Crystal record: Cd5S2Se2Te (P1)

This crystal was derived from Cd5S2Se2Te (C2/m; itself made from CdSe by substitution) by rearranging the S and Se atoms into a pattern of space group P1.

PBEsol: plane-wave DFT, gave the structure
HSE06: hybrid DFT, at the PBEsol geometry

Computing times, on virtual CPUs of a shared Intel Xeon server
Method | k-points | One run
PBEsol | 5×4×4 | 5.6 min on 4 CPUs
r2SCAN | 5×4×4 | 2.4 min on 4 CPUs
HSE06 | 5×4×4 | 3.5 min on 16 CPUs
HSEsol | 5×4×4 | 3.8 min on 16 CPUs
One run is the wall time to compute the 20-atom cell from scratch, at fixed geometry with those k-points, plus any analysis of its bands, orbitals and charges, which differs between methods.

Spin-orbit coupling is left out of the properties listed below, though the crystal holds Te. The formation energy's elemental references include the S8 molecule.

The crystal is triclinic (P1). Its primitive cell in extended XYZ format, in Å:
20
Lattice="-6.672 1.9789 0.0077 -0.0075 7.8909 0.005 -1.8084 -1.9766 -8.5203" pbc="T T T"
S -3.561 1.968 -7.814
S -7.173 1.967 -6.024
S -1.071 5.89 -2.551
S -1.306 1.97 -2.457
Se -3.697 5.939 -7.72
Se -4.785 5.9 -0.785
Se -4.954 2 -0.767
Se -7.395 5.915 -5.976
Cd -6.355 2.004 -3.351
Cd -6.312 5.881 -3.28
Cd -2.194 5.959 -5.155
Cd -2.173 1.92 -5.126
Cd -5.423 0.117 -6.944
Cd -5.355 3.82 -6.899
Cd -0.058 5.894 -0.034
Cd -1.844 0.033 -8.485
Cd -3.075 7.967 -1.609
Cd -2.975 3.918 -1.598
Te -4.067 -0.002 -4.35
Te -4.429 3.948 -4.16

At 0 K, PBEsol finds no imaginary vibration at the zone centre.

Property | Method and value
Band gap (eV) | PBEsol gives 0.00, HSE06 gives 0.38
Formation energy (eV/atom) | PBEsol gives −0.451
Volume per atom (Å³) | PBEsol gives 22.42
Bulk modulus (GPa) | PBEsol gives 49

It has no band gap in PBEsol. r2SCAN in a DFT program disagrees on the formation energy, giving −0.623 eV/atom. The machine-learned potential MACE-MPA-0 has no result, as it relaxes the crystal to another structure.